Relaxed structures: GaBNP

Hydrostatic pressure was applied to GaBNP. The atoms and the lattice relaxed at each pressure.

GaBNP (P3m1), at 5 GPa, relaxed in PBE (VASP):
{"group": "P3m1", "cell": {"a": 3.175, "c": 5.345}, "sites": [["B", "1a", 0, 0, 0.041], ["Ga", "1b", "1/3", "2/3", 0.4682], ["N", "1a", 0, 0, 0.3357], ["P", "1b", "1/3", "2/3", 0.9051]]}

GaBNP (P3m1), at 10 GPa, relaxed in PBE (VASP):
{"group": "P3m1", "cell": {"a": 3.145, "c": 5.303}, "sites": [["B", "1a", 0, 0, 0.0406], ["Ga", "1b", "1/3", "2/3", 0.469], ["N", "1a", 0, 0, 0.3359], ["P", "1b", "1/3", "2/3", 0.9045]]}

GaBNP (P3m1), at 15 GPa, relaxed in PBE (VASP):
{"group": "P3m1", "cell": {"a": 3.118, "c": 5.265}, "sites": [["B", "1a", 0, 0, 0.0402], ["Ga", "1b", "1/3", "2/3", 0.4697], ["N", "1a", 0, 0, 0.3361], ["P", "1b", "1/3", "2/3", 0.904]]}
